Relaxed structures from a DFT study of InAs (F-43m) with Mg on 3.7% of the In sites (6.6×10²⁰ cm⁻³); periodic array of neutral dopants, at the undoped r2SCAN+rVV10 lattice

They can include metastable forms, forms that only their symmetry keeps from distorting, and reference structures, such as a clean host or a free molecule. Many lattices were held, and may come from another functional.

A doped cell (In26MgAs27), relaxed in r2SCAN on the undoped crystal's lattice:
{"group": "F-43m", "cell": {"a": 18.247}, "sites": [["As", "4c", 0.25, 0.25, 0.25], ["As", "16e", 0.0817, 0.0817, 0.9183], ["As", "16e", 0.0833, 0.0833, 0.5833], ["As", "24g", 0.0831, 0.25, 0.75], ["As", "48h", 0.0834, 0.0834, 0.2494], ["In", "16e", 0.1665, 0.1665, 0.3335], ["In", "16e", 0.1668, 0.1668, 0.6668], ["In", "24f", 0, 0, 0.3327], ["In", "48h", 0.0017, 0.1657, 0.8343], ["Mg", "4a", 0, 0, 0]]}
